Relaxed structures: Ge

Films of Ge were cut with (100), (110) or (101) faces. Hydrogen caps every broken bond. The in-plane lattice was held at the bulk's, and all atoms relaxed.

The (100) surface of Ge (I4/mmm), 10.3 Å film, hydrogen-capped, relaxed in LDA (GPAW):
16
Lattice="3.9845 0 0 0 6.8871 0 0 0 23.9877" pbc="T T F"
H 0 1.63 6.563
H 0 5.257 6.563
Ge 0 1.223 8.071
Ge 0 5.664 8.071
Ge 1.992 2.206 9.049
Ge 1.992 4.681 9.049
Ge 1.992 2.212 11.503
Ge 1.992 4.675 11.503
Ge 0 1.232 12.484
Ge 0 5.656 12.484
Ge 0 1.237 14.938
Ge 0 5.65 14.938
Ge 1.992 2.221 15.917
Ge 1.992 4.666 15.917
H 1.992 1.813 17.425
H 1.992 5.074 17.425

The (110) surface of Ge (I4/mmm), 12.2 Å film, hydrogen-capped, relaxed in LDA (GPAW):
14
Lattice="3.9845 0 0 -1.9922 4.8699 0 0 0 26.3327" pbc="T T F"
H 0 1.258 6.717
H 1.992 3.612 6.717
Ge 0 0 7.634
Ge 1.992 0 8.996
Ge 1.992 1.739 10.729
Ge 0 3.131 10.729
Ge 1.992 0 12.473
Ge 0 0 13.859
Ge 0 1.739 15.604
Ge 1.992 3.131 15.604
Ge 0 0 17.337
Ge 1.992 0 18.699
H 1.992 1.258 19.615
H 0 3.612 19.615

The (101) surface of Ge (I4/mmm), 10.3 Å film, hydrogen-capped, relaxed in LDA (GPAW):
16
Lattice="5.2617 0 0 -0.7543 5.2073 0 0 0 23.9792" pbc="T T F"
H 1.784 0.548 6.542
H 4.221 3.363 6.542
Ge 2.133 1.092 7.963
Ge 3.732 2.94 7.963
Ge 0.09 1.549 9.166
Ge 2.987 4.896 9.166
Ge 0.633 2.379 11.375
Ge 2.243 4.24 11.375
Ge 2.245 0.983 12.604
Ge 3.856 2.844 12.604
Ge 1.501 0.328 14.813
Ge 4.398 3.674 14.813
Ge 0.756 2.283 16.016
Ge 2.356 4.132 16.016
H 0.268 1.86 17.437
H 2.705 4.676 17.437
